Relaxed structures: Ti6Co3Al7

Hydrostatic pressure was applied to Ti6Co3Al7. The atoms and the lattice relaxed at each pressure.

Ti6Co3Al7 (Pmm2), at 10 GPa, spin-polarized, relaxed in PBE (VASP):
{"group": "Pmm2", "cell": {"a": 3.71, "b": 3.897, "c": 15.219}, "sites": [["Al", "1a", 0, 0, 0.2618], ["Al", "1a", 0, 0, 0.5044], ["Al", "1a", 0, 0, 0.7389], ["Al", "1a", 0, 0, 0.9941], ["Al", "1c", 0.5, 0, 0.1246], ["Al", "1c", 0.5, 0, 0.8614], ["Al", "1d", 0.5, 0.5, 0.2612], ["Co", "1c", 0.5, 0, 0.3793], ["Co", "1c", 0.5, 0, 0.6262], ["Co", "1d", 0.5, 0.5, 0.7479], ["Ti", "1b", 0, 0.5, 0.132], ["Ti", "1b", 0, 0.5, 0.3815], ["Ti", "1b", 0, 0.5, 0.6291], ["Ti", "1b", 0, 0.5, 0.8587], ["Ti", "1d", 0.5, 0.5, 0.5052], ["Ti", "1d", 0.5, 0.5, 0.9938]]}

Ti6Co3Al7 (Pmm2), at 15 GPa, spin-polarized, relaxed in PBE (VASP):
{"group": "Pmm2", "cell": {"a": 3.675, "b": 3.86, "c": 15.076}, "sites": [["Al", "1a", 0, 0, 0.2615], ["Al", "1a", 0, 0, 0.5042], ["Al", "1a", 0, 0, 0.7391], ["Al", "1a", 0, 0, 0.9944], ["Al", "1c", 0.5, 0, 0.125], ["Al", "1c", 0.5, 0, 0.8617], ["Al", "1d", 0.5, 0.5, 0.2607], ["Co", "1c", 0.5, 0, 0.379], ["Co", "1c", 0.5, 0, 0.6263], ["Co", "1d", 0.5, 0.5, 0.7478], ["Ti", "1b", 0, 0.5, 0.1318], ["Ti", "1b", 0, 0.5, 0.3814], ["Ti", "1b", 0, 0.5, 0.6289], ["Ti", "1b", 0, 0.5, 0.8593], ["Ti", "1d", 0.5, 0.5, 0.505], ["Ti", "1d", 0.5, 0.5, 0.994]]}
